Relaxed structures: Dy2O2Te

Biaxial strain was applied to Dy2O2Te in the (001) plane. Positive strain is tensile. The atoms and the rest of the lattice relaxed, so that the only stress is the imposed one.

Dy2O2Te (I4/mmm), spin-polarized, relaxed in PBE (VASP):
{"group": "I4/mmm", "cell": {"a": 3.951, "c": 12.691}, "sites": [["Dy", "4e", 0, 0, 0.3358], ["O", "4d", 0, 0.5, 0.25], ["Te", "2a", 0, 0, 0]]}

Dy2O2Te (I4/mmm), -0.75% biaxial strain in the (001) plane, spin-polarized, relaxed in PBE (VASP):
{"group": "I4/mmm", "cell": {"a": 3.922, "c": 12.756}, "sites": [["Dy", "4e", 0, 0, 0.3365], ["O", "4d", 0, 0.5, 0.25], ["Te", "2a", 0, 0, 0]]}

Dy2O2Te (I4/mmm), +0.75% biaxial strain in the (001) plane, spin-polarized, relaxed in PBE (VASP):
{"group": "I4/mmm", "cell": {"a": 3.981, "c": 12.624}, "sites": [["Dy", "4e", 0, 0, 0.3351], ["O", "4d", 0, 0.5, 0.25], ["Te", "2a", 0, 0, 0]]}

Dy2O2Te (I4/mmm), +1.5% biaxial strain in the (001) plane, spin-polarized, relaxed in PBE (VASP):
{"group": "I4/mmm", "cell": {"a": 4.011, "c": 12.559}, "sites": [["Dy", "4e", 0, 0, 0.3344], ["O", "4d", 0, 0.5, 0.25], ["Te", "2a", 0, 0, 0]]}

Dy2O2Te (I4/mmm), +1.5% biaxial strain in the (001) plane, other dimensions held, spin-polarized, relaxed in PBE (VASP):
{"group": "I4/mmm", "cell": {"a": 4.011, "c": 12.69}, "sites": [["Dy", "4e", 0, 0, 0.3339], ["O", "4d", 0, 0.5, 0.25], ["Te", "2a", 0, 0, 0]]}
